Ca2Ru4B2SnSi3 (I4mm)

This crystal was built from CaRu2BGe2 (P4/mmm) by replacing Ge by Si, then replacing 25% of the Si by Sn in an ordered pattern.

How was it computed?
r2SCAN: meta-GGA DFT (our DFT code), gave the structure
HSE06: hybrid DFT (our DFT code), relaxed for itself
PET-OMat-S: machine-learned potential, relaxed for itself
BEEF-vdW: plane-wave DFT (VASP), at the r2SCAN geometry

Computing times, on virtual CPUs of a shared AMD EPYC server
Method | k-points | One run
r2SCAN (our DFT code) | 6×6×6 | 81 s on 1 CPU
r2SCAN (GPAW) | 6×6×6 | not given
BEEF-vdW (VASP) | 6×6×6 | not given
HSE06 (our DFT code) | 6×6×6 | 85 s on 6 CPUs
PET-OMat-S | n/a | under 1 s on 1 CPU
One run is the wall time to compute the 12-atom cell from scratch, at fixed geometry with those k-points, plus any analysis of its bands, orbitals and charges, which differs between methods.

HSE06 tends to make a metal's bands too wide and its moments too large, so a GGA is often nearer to measurement. BEEF-vdW is a GGA with nonlocal correlation for dispersion forces, fitted with surface chemistry in mind. The density of states is a broadened average over interpolated bands, and can be 20% or more from the value at the Fermi level itself.

What does the calculation predict?
Property | r2SCAN | HSE06 | PET-OMat-S | BEEF-vdW
Formation energy (eV/atom) | −0.523 | −0.592 | −0.463 | n/a
Volume per atom (Å³) | 15.77 | 15.65 | 16.02 | n/a
Bulk modulus (GPa) | n/a | n/a | 133 | n/a
Density of states within 0.4 eV of E_F (states/eV per atom) | 0.30 | 0.22 | n/a | 0.35

It has no band gap in r2SCAN. It has none in HSE06 either.

What is known of its stability?
At 0 K, PET-OMat-S finds no imaginary vibration at the zone centre. Its r2SCAN energy of mixing from CaRu2BSi2 and CaRu2BSn2 in the P4/mmm structure is +11 meV/atom.

Where are the atoms?
data_Ca2Ru4B2SnSi3
_symmetry_space_group_name_H-M 'I4mm'
_symmetry_Int_Tables_number 107
_cell_length_a 5.849
_cell_length_b 5.849
_cell_length_c 11.067
_cell_angle_alpha 90
_cell_angle_beta 90
_cell_angle_gamma 90
loop_
_atom_site_label
_atom_site_fract_x
_atom_site_fract_y
_atom_site_fract_z
B1 0 0.5 0.2384
Ca1 0 0.5 0.4906
Sn1 0 0 0.1071
Si1 0 0 0.6235
Si2 0 0 0.3927
Si3 0 0 0.8757
Ru1 0.2521 0.2521 0.2607